Relaxed structures: ZnTiO3

A uniaxial stress strained ZnTiO3 along [1-100]. Positive strain is tensile. The atoms and the rest of the lattice relaxed, so that the only stress is the imposed one.

ZnTiO3 (R3c), +0.5% uniaxial strain along [1-100], relaxed in PBE (VASP):
{"group": "Cc", "cell": {"a": 8.948, "b": 5.129, "c": 5.513, "beta": 122.64}, "sites": [["O", "4a", 0.0164, 0.3777, 0.3105], ["O", "4a", 0.2088, 0.0699, 0.8102], ["O", "4a", 0.3363, 0.4434, 0.3117], ["Ti", "4a", 0.248, 0.2506, 0.4963], ["Zn", "4a", 0.47, 0.2511, 0.1599]]}

ZnTiO3 (R3c), +1% uniaxial strain along [1-100], relaxed in PBE (VASP):
{"group": "Cc", "cell": {"a": 8.992, "b": 5.118, "c": 5.512, "beta": 122.72}, "sites": [["O", "4a", 0.0167, 0.3783, 0.31], ["O", "4a", 0.2088, 0.0697, 0.8095], ["O", "4a", 0.3366, 0.4441, 0.3126], ["Ti", "4a", 0.2471, 0.2513, 0.4961], ["Zn", "4a", 0.4703, 0.2523, 0.1604]]}

ZnTiO3 (R3c), +1.5% uniaxial strain along [1-100], relaxed in PBE (VASP):
{"group": "Cc", "cell": {"a": 9.037, "b": 5.106, "c": 5.51, "beta": 122.77}, "sites": [["O", "4a", 0.0172, 0.3791, 0.3096], ["O", "4a", 0.2088, 0.0694, 0.8087], ["O", "4a", 0.337, 0.4448, 0.3137], ["Ti", "4a", 0.2461, 0.252, 0.4958], ["Zn", "4a", 0.4705, 0.2535, 0.1608]]}

ZnTiO3 (R3c), +1.5% uniaxial strain along [1-100], other dimensions held, relaxed in PBE (VASP):
{"group": "Cc", "cell": {"a": 9.037, "b": 5.14, "c": 5.539, "beta": 122.95}, "sites": [["O", "4a", 0.0171, 0.3784, 0.3103], ["O", "4a", 0.2088, 0.069, 0.8098], ["O", "4a", 0.3365, 0.4439, 0.3134], ["Ti", "4a", 0.247, 0.2513, 0.4948], ["Zn", "4a", 0.4701, 0.2524, 0.1603]]}
